Relaxed structures: CuVO3

In CuVO3, one V atom in 8 was replaced by P or Rh. All runs used one cell of 40 atoms, in which the atoms and the lattice relaxed.

P substituting for V in CuVO3 (R-3), 1 in 8, relaxed in r2SCAN:
{"group": "R3", "cell": {"a": 9.796, "c": 14.081}, "sites": [["Cu", "3a", 0, 0, 0.1386], ["Cu", "3a", 0, 0, 0.8656], ["Cu", "9b", 0.1674, 0.83, 0.4732], ["Cu", "9b", 0.171, 0.8287, 0.1928], ["O", "9b", 0.0012, 0.8147, 0.0748], ["O", "9b", 0.0066, 0.3212, 0.0785], ["O", "9b", 0.0128, 0.8633, 0.7381], ["O", "9b", 0.013, 0.1532, 0.5997], ["O", "9b", 0.0198, 0.6706, 0.5868], ["O", "9b", 0.1483, 0.4741, 0.5905], ["O", "9b", 0.1618, 0.0122, 0.2558], ["O", "9b", 0.1709, 0.155, 0.4074], ["P", "3a", 0, 0, 0.6574], ["V", "3a", 0, 0, 0.3522], ["V", "9b", 0.0004, 0.4934, 0.3532], ["V", "9b", 0.1651, 0.8279, 0.9781]]}

P substituting for V in CuVO3 (R-3), 1 in 8, relaxed in PBEsol:
{"group": "R3", "cell": {"a": 9.76, "c": 13.997}, "sites": [["Cu", "3a", 0, 0, 0.1392], ["Cu", "3a", 0, 0, 0.8654], ["Cu", "9b", 0.1679, 0.8298, 0.4731], ["Cu", "9b", 0.1706, 0.8278, 0.1927], ["O", "9b", 0.0023, 0.8164, 0.0758], ["O", "9b", 0.0076, 0.3222, 0.0786], ["O", "9b", 0.0126, 0.8627, 0.7382], ["O", "9b", 0.0129, 0.1544, 0.599], ["O", "9b", 0.0199, 0.6712, 0.587], ["O", "9b", 0.1497, 0.4753, 0.5899], ["O", "9b", 0.1614, 0.0109, 0.2553], ["O", "9b", 0.1711, 0.1563, 0.4077], ["P", "3a", 0, 0, 0.6576], ["V", "3a", 0, 0, 0.3513], ["V", "9b", 0.1608, 0.3343, 0.6858], ["V", "9b", 0.1658, 0.8283, 0.9791]]}

P substituting for V in CuVO3 (R-3), 1 in 8, relaxed in HSE06:
{"group": "R3", "cell": {"a": 9.803, "c": 14.714}, "sites": [["Cu", "3a", 0, 0, 0.13], ["Cu", "3a", 0, 0, 0.8722], ["Cu", "9b", 0.1585, 0.8214, 0.4731], ["Cu", "9b", 0.1653, 0.3498, 0.1954], ["O", "9b", 0.0021, 0.3192, 0.0833], ["O", "9b", 0.0035, 0.6852, 0.914], ["O", "9b", 0.0154, 0.8657, 0.7366], ["O", "9b", 0.0163, 0.1542, 0.6065], ["O", "9b", 0.1398, 0.4692, 0.5984], ["O", "9b", 0.1425, 0.6713, 0.7326], ["O", "9b", 0.1627, 0.0173, 0.2583], ["O", "9b", 0.1699, 0.1507, 0.3998], ["P", "3a", 0, 0, 0.6643], ["V", "3a", 0, 0, 0.3484], ["V", "9b", 0.0039, 0.4843, 0.3565], ["V", "9b", 0.1571, 0.8172, 0.9739]]}

Rh substituting for V in CuVO3 (R-3), 1 in 8, relaxed in r2SCAN:
{"group": "R3", "cell": {"a": 9.886, "c": 14.042}, "sites": [["Cu", "3a", 0, 0, 0.1366], ["Cu", "3a", 0, 0, 0.8619], ["Cu", "9b", 0.0031, 0.4997, 0.8584], ["Cu", "9b", 0.0077, 0.5061, 0.1445], ["O", "9b", 0.0006, 0.3179, 0.077], ["O", "9b", 0.0031, 0.8165, 0.0745], ["O", "9b", 0.0049, 0.8387, 0.7455], ["O", "9b", 0.0146, 0.6691, 0.5897], ["O", "9b", 0.0245, 0.1867, 0.5855], ["O", "9b", 0.1536, 0.4866, 0.592], ["O", "9b", 0.1629, 0.0162, 0.2565], ["O", "9b", 0.1714, 0.1491, 0.4088], ["Rh", "3a", 0, 0, 0.656], ["V", "3a", 0, 0, 0.3541], ["V", "9b", 0.0007, 0.5027, 0.6442], ["V", "9b", 0.0058, 0.5005, 0.3537]]}

Rh substituting for V in CuVO3 (R-3), 1 in 8, relaxed in PBEsol:
{"group": "R3", "cell": {"a": 9.83, "c": 13.991}, "sites": [["Cu", "3a", 0, 0, 0.1369], ["Cu", "3a", 0, 0, 0.8624], ["Cu", "9b", 0.0041, 0.5013, 0.8574], ["Cu", "9b", 0.0085, 0.5057, 0.1448], ["O", "9b", 0.0021, 0.3192, 0.0769], ["O", "9b", 0.003, 0.8173, 0.075], ["O", "9b", 0.0038, 0.8389, 0.7469], ["O", "9b", 0.0146, 0.6708, 0.5902], ["O", "9b", 0.0216, 0.1844, 0.5852], ["O", "9b", 0.1543, 0.4859, 0.5915], ["O", "9b", 0.1625, 0.0155, 0.2558], ["O", "9b", 0.1719, 0.1507, 0.4086], ["Rh", "3a", 0, 0, 0.6568], ["V", "3a", 0, 0, 0.353], ["V", "9b", 0.0008, 0.5024, 0.6449], ["V", "9b", 0.0068, 0.5013, 0.3532]]}
